Relaxed structures: W2Mo5

The outermost plane of Mo on both faces of a (001) film of W2Mo5 was replaced by Nb, Ru or Ta. The film has 14 atoms in its cell. They relaxed, at the in-plane lattice that an earlier step gave it.

A (001) film of W2Mo5, about 10 Å thick ({411} on the underlying cubic axes), relaxed in PBE:
14
Lattice="5.2573 0.0135 0 -1.914 4.0438 0 0 0 22.7162" pbc="T T F"
Mo 1.238 0.586 6.708
Mo 3.504 1.658 7.334
W 0.7 2.806 8.005
Mo 3.1 3.942 8.695
W 2.177 1.03 9.519
Mo -0.702 2.143 10.229
Mo 1.683 3.271 10.995
Mo 0.705 0.334 11.721
Mo 3.09 1.463 12.487
W 0.211 2.575 13.197
Mo 2.632 3.721 14.021
W 1.688 0.799 14.712
Mo 4.142 1.96 15.382
Mo 1.15 3.019 16.008

A (001) film of W2Mo5, about 10 Å thick ({411} on the underlying cubic axes), with Nb for the outermost Mo, relaxed in PBE:
14
Lattice="5.2573 0.0135 0 -1.914 4.0438 0 0 0 22.3007" pbc="T T F"
Nb 1.219 0.577 6.392
Mo 3.53 1.671 7.137
W 0.696 2.804 7.818
Mo 3.101 3.943 8.493
W 2.169 1.027 9.289
Mo -0.693 2.147 10.035
Mo 1.689 3.274 10.798
Mo 0.699 0.331 11.503
Mo 3.081 1.459 12.265
W 0.219 2.578 13.012
Mo 2.631 3.72 13.807
W 1.693 0.801 14.482
Mo 4.115 1.948 15.164
Nb 1.169 3.028 15.909

A (001) film of W2Mo5, about 10 Å thick ({411} on the underlying cubic axes), with Ru for the outermost Mo, relaxed in PBE:
14
Lattice="5.2573 0.0135 0 -1.914 4.0438 0 0 0 22.3007" pbc="T T F"
Ru 1.283 0.607 6.609
Mo 3.578 1.694 7.161
W 0.727 2.819 7.752
Mo 3.072 3.929 8.519
W 2.173 1.029 9.301
Mo -0.702 2.143 10.017
Mo 1.673 3.267 10.777
Mo 0.715 0.339 11.524
Mo 3.09 1.463 12.283
W 0.215 2.577 13
Mo 2.659 3.734 13.782
W 1.662 0.786 14.549
Mo 4.067 1.925 15.139
Ru 1.105 2.998 15.692

A (001) film of W2Mo5, about 10 Å thick ({411} on the underlying cubic axes), with Ta for the outermost Mo, relaxed in PBE:
14
Lattice="5.2573 0.0135 0 -1.914 4.0438 0 0 0 22.3007" pbc="T T F"
Ta 1.193 0.565 6.409
Mo 3.55 1.68 7.123
W 0.699 2.806 7.819
Mo 3.101 3.942 8.502
W 2.169 1.027 9.283
Mo -0.692 2.147 10.04
Mo 1.689 3.274 10.8
Mo 0.699 0.331 11.5
Mo 3.08 1.458 12.26
W 0.219 2.579 13.018
Mo 2.631 3.72 13.798
W 1.689 0.799 14.481
Mo 4.095 1.938 15.178
Ta 1.195 3.041 15.892
